Relaxed structures: Ti2TaZn

In Ti2TaZn, every Zn atom was replaced by Li, Cu or In. Each began in the structure of Ti2TaZn, and the atoms and the lattice relaxed within its symmetry.

Ti2TaZn (P4/mmm), relaxed in r2SCAN:
{"group": "P4/mmm", "cell": {"a": 3.208, "c": 6.42}, "sites": [["Ta", "1c", 0.5, 0.5, 0], ["Ti", "2g", 0, 0, 0.2542], ["Zn", "1d", 0.5, 0.5, 0.5]]}

Ti2TaIn (P4/mmm), relaxed in r2SCAN:
{"group": "P4/mmm", "cell": {"a": 3.349, "c": 6.514}, "sites": [["In", "1d", 0.5, 0.5, 0.5], ["Ta", "1c", 0.5, 0.5, 0], ["Ti", "2g", 0, 0, 0.2286]]}

Ti2TaLi (P4/mmm), held on the lattice of Ti2TaZn, relaxed in PBEsol:
{"group": "P4/mmm", "cell": {"a": 3.228, "c": 6.156}, "sites": [["Li", "1d", 0.5, 0.5, 0.5], ["Ta", "1c", 0.5, 0.5, 0], ["Ti", "2g", 0, 0, 0.2408]]}

Ti2TaLi (P4/mmm), held on the lattice of Ti2TaZn, relaxed in r2SCAN:
{"group": "P4/mmm", "cell": {"a": 3.209, "c": 6.418}, "sites": [["Li", "1d", 0.5, 0.5, 0.5], ["Ta", "1c", 0.5, 0.5, 0], ["Ti", "2g", 0, 0, 0.2408]]}
